Relaxed structures: In3GaSe4

One point defect at a time was put into In3GaSe4: Ga vacancy (site 1 of 2); In-on-Ga antisite (site 1 of 2); Se vacancy (site 2 of 8). The perfect cell has 32 atoms. Its lattice was held, and the atoms relaxed.

In3GaSe4 (P1), relaxed in r2SCAN+D3(BJ):
32
Lattice="0 7.8954 0 1.3587 -3.9477 -6.7192 -15.7645 -1.9739 -6.6389" pbc="T T T"
Ga -11.891 -3.946 -11.746
Ga -11.891 0.002 -11.746
In -9.314 -3.945 -11.208
In -9.314 0.003 -11.208
Se -13.171 -1.971 -10.895
Se -13.171 1.977 -10.895
Se -8.217 -1.971 -9.85
Se -8.217 1.977 -9.85
Ga -3.909 -1.976 -8.894
Ga -3.909 1.971 -8.894
In -12.52 -1.972 -8.308
In -12.52 1.976 -8.308
In -9.808 -1.972 -7.776
In -9.808 1.975 -7.776
Se -14.006 0.002 -7.373
Se -14.006 3.95 -7.373
Se -5.53 -1.976 -7.037
Se -5.53 1.971 -7.037
Se -8.814 0.002 -6.37
Se -8.814 3.95 -6.37
Se -0.37 -1.976 -5.915
Se -0.37 1.971 -5.915
In -4.541 -0.002 -5.586
In -4.541 3.946 -5.586
In -1.838 -0.002 -5.021
In -1.838 3.946 -5.021
Se -6.129 -0.003 -3.446
Se -6.129 3.945 -3.446
Se -1.148 -0.002 -2.498
Se -1.148 3.945 -2.498
In -2.683 1.972 -1.662
In -2.683 5.92 -1.662

In3GaSe4 (P1), relaxed in rVV10:
32
Lattice="0 8.0822 0 1.3868 -4.0411 -6.8751 -15.6724 -2.0206 -6.7084" pbc="T T T"
Ga -11.824 -4.042 -11.947
Ga -11.824 -0.001 -11.947
In -9.192 -4.039 -11.398
In -9.192 0.002 -11.398
Se -13.135 -2.02 -11.082
Se -13.135 2.021 -11.082
Se -8.075 -2.017 -10.016
Se -8.075 2.024 -10.016
Ga -3.878 -2.022 -9.087
Ga -3.878 2.019 -9.087
In -12.466 -2.022 -8.444
In -12.466 2.019 -8.444
In -9.7 -2.02 -7.896
In -9.7 2.021 -7.896
Se -13.971 -0.001 -7.479
Se -13.971 4.04 -7.479
Se -5.528 -2.023 -7.175
Se -5.528 2.018 -7.175
Se -8.693 0.002 -6.458
Se -8.693 4.043 -6.458
Se -0.284 -2.021 -6.031
Se -0.284 2.021 -6.031
In -4.532 -0.001 -5.69
In -4.532 4.04 -5.69
In -1.775 0.001 -5.114
In -1.775 4.042 -5.114
Se -6.153 -0.003 -3.507
Se -6.153 4.038 -3.507
Se -1.064 0 -2.538
Se -1.064 4.041 -2.538
In -2.626 2.021 -1.683
In -2.626 6.063 -1.683

A neutral Ga vacancy (site 1 of 2) in In3GaSe4 (P1), 32-atom cell, relaxed in r2SCAN+D3(BJ):
31
Lattice="0 7.8954 0 1.3587 -3.9477 -6.7192 -15.7645 -1.9739 -6.6389" pbc="T T T"
Ga -11.895 -3.946 -11.764
Ga -11.907 0.001 -11.763
In -9.309 -3.939 -11.207
In -9.32 -0.001 -11.208
Se -13.181 -1.977 -10.911
Se -13.19 1.979 -10.923
Se -8.2 -1.967 -9.852
Se -8.211 1.975 -9.855
Ga -3.691 1.969 -8.659
In -12.524 -1.966 -8.323
In -12.543 1.968 -8.335
In -9.8 -1.97 -7.785
In -9.824 1.977 -7.794
Se -14.026 -0.001 -7.385
Se -14.015 3.951 -7.395
Se -5.484 1.971 -6.964
Se -5.776 -1.976 -6.64
Se -0.75 -1.975 -6.436
Se -8.824 0.013 -6.382
Se -8.831 3.942 -6.379
Se -0.264 1.975 -5.92
In -4.643 -0.033 -5.453
In -4.646 3.976 -5.453
In -1.885 0.028 -5.208
In -1.887 3.92 -5.209
Se -5.466 0.255 -2.935
Se -5.467 3.684 -2.938
Se -1.272 0.131 -2.673
Se -1.274 3.809 -2.674
In -3.29 1.969 -2.147
In -2.448 5.918 -1.69

A neutral Ga vacancy (site 1 of 2) in In3GaSe4 (P1), 32-atom cell, relaxed in rVV10:
31
Lattice="0 8.0822 0 1.3868 -4.0411 -6.8751 -15.6724 -2.0206 -6.7084" pbc="T T T"
Ga -11.811 -4.04 -11.983
Ga -11.821 0.002 -11.983
Se -13.136 -2.023 -11.12
Se -13.145 2.027 -11.131
Se -8.032 -2.009 -10.033
Se -8.046 2.026 -10.032
Ga -3.683 2.012 -8.848
In -12.463 -2.012 -8.477
In -12.478 2.014 -8.489
In -9.687 -2.014 -7.932
In -9.706 2.026 -7.931
Se -13.987 -0.001 -7.507
Se -13.972 4.044 -7.519
Se -5.494 2.012 -7.076
Se -5.728 -2.024 -6.824
Se -0.65 -2.022 -6.532
Se -8.693 0.013 -6.492
Se -8.701 4.042 -6.488
Se -0.207 2.023 -6.015
In -4.637 -0.038 -5.534
In -4.644 4.069 -5.537
In -1.828 0.012 -5.269
In -1.833 4.03 -5.271
In -10.555 0.011 -4.536
In -10.567 4.045 -4.535
Se -5.542 0.251 -2.985
Se -5.54 3.771 -2.988
Se -1.204 0.135 -2.675
Se -1.208 3.898 -2.679
In -3.278 2.015 -2.14
In -2.417 6.057 -1.691

A neutral In-on-Ga antisite (site 1 of 2) in In3GaSe4 (P1), 32-atom cell, relaxed in r2SCAN+D3(BJ):
32
Lattice="0 7.8954 0 1.3587 -3.9477 -6.7192 -15.7645 -1.9739 -6.6389" pbc="T T T"
Ga -11.9 -3.945 -11.738
Ga -11.893 0 -11.736
In -9.323 -3.943 -11.202
In -9.319 0.001 -11.201
Se -13.178 -1.969 -10.888
Se -13.178 1.973 -10.891
Se -8.221 -1.972 -9.843
Se -8.231 1.979 -9.842
In -3.861 -1.977 -8.893
Ga -3.915 1.971 -8.936
In -12.526 -1.975 -8.302
In -12.536 1.976 -8.304
In -9.814 -1.972 -7.77
In -9.828 1.976 -7.774
Se -14.013 -0.001 -7.365
Se -14.013 3.951 -7.361
Se -5.637 -1.978 -6.96
Se -5.494 1.969 -7.034
Se -8.828 0.008 -6.368
Se -8.826 3.945 -6.368
Se -0.314 -1.974 -5.867
Se -0.397 1.974 -5.932
In -4.552 -0.029 -5.58
In -4.555 3.969 -5.58
In -1.84 -0.013 -5.023
In -1.843 3.961 -5.026
Se -6.2 -0.09 -3.512
Se -6.202 4.031 -3.511
Se -1.077 -0.041 -2.516
Se -1.076 3.987 -2.518
In -2.682 5.92 -1.69
In -2.503 1.974 -1.638

A neutral In-on-Ga antisite (site 1 of 2) in In3GaSe4 (P1), 32-atom cell, relaxed in rVV10:
32
Lattice="0 8.0822 0 1.3868 -4.0411 -6.8751 -15.6724 -2.0206 -6.7084" pbc="T T T"
Ga -11.826 -4.04 -11.939
Ga -11.82 -0.002 -11.938
In -9.2 -4.036 -11.392
In -9.196 0.001 -11.39
Se -13.141 -2.017 -11.077
Se -13.14 2.019 -11.081
Se -8.078 -2.018 -10.008
Se -8.092 2.027 -10.006
In -3.832 -2.023 -9.088
Ga -3.882 2.018 -9.122
In -12.468 -2.024 -8.438
In -12.481 2.021 -8.44
In -9.708 -2.019 -7.89
In -9.726 2.023 -7.894
Se -13.976 -0.004 -7.471
Se -13.977 4.043 -7.466
Se -5.499 2.017 -7.175
Se -5.629 -2.024 -7.098
Se -8.71 0.01 -6.457
Se -8.708 4.037 -6.457
Se -0.238 -2.02 -5.984
Se -0.307 2.02 -6.046
In -4.54 -0.024 -5.686
In -4.54 4.059 -5.686
In -1.781 -0.008 -5.117
In -1.781 4.051 -5.117
Se -6.221 -0.093 -3.571
Se -6.222 4.126 -3.572
Se -0.998 -0.039 -2.556
Se -0.997 4.081 -2.557
In -2.453 2.022 -1.66
In -2.628 6.062 -1.707

A neutral Se vacancy (site 2 of 8) in In3GaSe4 (P1), 32-atom cell, relaxed in r2SCAN+D3(BJ):
31
Lattice="0 7.8954 0 1.3587 -3.9477 -6.7192 -15.7645 -1.9739 -6.6389" pbc="T T T"
Ga -11.958 -3.943 -11.717
Ga -11.924 0.002 -11.71
In -9.371 -3.941 -11.18
In -9.343 0.001 -11.18
Se -13.235 -1.958 -10.871
Se -13.231 1.965 -10.872
Se -8.255 -1.976 -9.821
Se -8.262 1.984 -9.827
Ga -3.878 -1.978 -8.878
Ga -4.034 1.97 -8.921
In -12.579 -1.976 -8.281
In -12.578 1.98 -8.28
In -9.86 -1.976 -7.756
In -9.859 1.983 -7.755
Se -14.057 0.003 -7.346
Se -14.069 3.95 -7.326
Se -5.439 -1.977 -6.982
Se -5.535 1.968 -7.026
Se -8.852 3.952 -6.351
Se -8.876 0.003 -6.349
Se -0.425 -1.978 -5.848
In -4.384 0.024 -5.584
In -4.387 3.916 -5.584
In -1.61 0.388 -5.129
In -1.612 3.554 -5.129
Se -6.088 0.024 -3.485
Se -6.089 3.915 -3.483
Se -1.129 0.007 -2.498
Se -1.129 3.935 -2.498
In -2.748 5.919 -2.003
In -2.664 1.971 -1.595

A neutral Se vacancy (site 2 of 8) in In3GaSe4 (P1), 32-atom cell, relaxed in rVV10:
31
Lattice="0 8.0822 0 1.3868 -4.0411 -6.8751 -15.6724 -2.0206 -6.7084" pbc="T T T"
Ga -11.888 -4.037 -11.92
Ga -11.847 -0.001 -11.913
In -9.248 -4.031 -11.368
In -9.215 -0.001 -11.369
Se -13.204 -2 -11.064
Se -13.198 2.005 -11.065
Se -8.101 -2.023 -9.985
Se -8.117 2.033 -9.992
Ga -3.84 -2.023 -9.056
Ga -4.041 2.018 -9.101
In -12.52 -2.026 -8.419
In -12.522 2.026 -8.418
In -9.748 -2.024 -7.879
In -9.752 2.03 -7.877
Se -14.018 0 -7.456
Se -14.035 4.042 -7.43
Se -5.56 2.016 -7.157
Se -5.44 -2.022 -7.119
Se -8.757 0.004 -6.437
Se -8.729 4.044 -6.44
Se -0.322 -2.024 -5.972
In -4.362 0.03 -5.694
In -4.36 4.008 -5.691
In -1.519 0.389 -5.232
In -1.514 3.642 -5.235
Se -6.106 0.027 -3.546
Se -6.109 4.007 -3.541
Se -1.06 -0.002 -2.535
Se -1.058 4.04 -2.536
In -2.721 6.059 -1.987
In -2.602 2.021 -1.618
